Relaxed structures: CrBr2

Sheets with different numbers of (001) layers were taken from layered CrBr2, stacked as in the bulk. Each sheet stands free in vacuum, and its atoms and in-plane lattice relaxed.

A sheet of CrBr2 (C2/m), 1 layer, spin-polarized, not the ground state, relaxed in PBE+D3(BJ):
3
Lattice="3.9644 -0.0002 0 -1.6512 3.2198 0 0 0 16.0106" pbc="T T F"
Br 2.341 1.201 6.482
Cr 0 0 8.005
Br -0.028 2.019 9.529

A sheet of CrBr2 (C2/m), 2 layers, spin-polarized, not the ground state, relaxed in PBE+D3(BJ):
6
Lattice="3.9652 -0.0001 0 -1.6514 3.2202 0 0 0 22.1471" pbc="T T F"
Br 2.344 1.202 6.471
Cr 0.002 0.001 7.994
Br -0.008 2.029 9.501
Br 1.862 0.955 12.646
Cr 1.852 2.983 14.153
Br -0.49 1.782 15.677

A sheet of CrBr2 (C2/m), 4 layers, spin-polarized, not the ground state, relaxed in PBE+D3(BJ):
12
Lattice="3.9678 0.0005 0 -1.652 3.2214 0 0 0 34.4202" pbc="T T F"
Br 2.344 1.202 6.496
Cr 0 0 8.019
Br -0.008 2.03 9.523
Br 1.863 0.956 12.647
Cr 1.854 2.985 14.152
Br -0.469 1.794 15.656
Br 1.404 0.72 18.764
Cr 1.396 2.75 20.268
Br 3.039 1.558 21.773
Br 0.943 0.483 24.897
Cr 0.935 2.514 26.402
Br 2.559 1.312 27.924
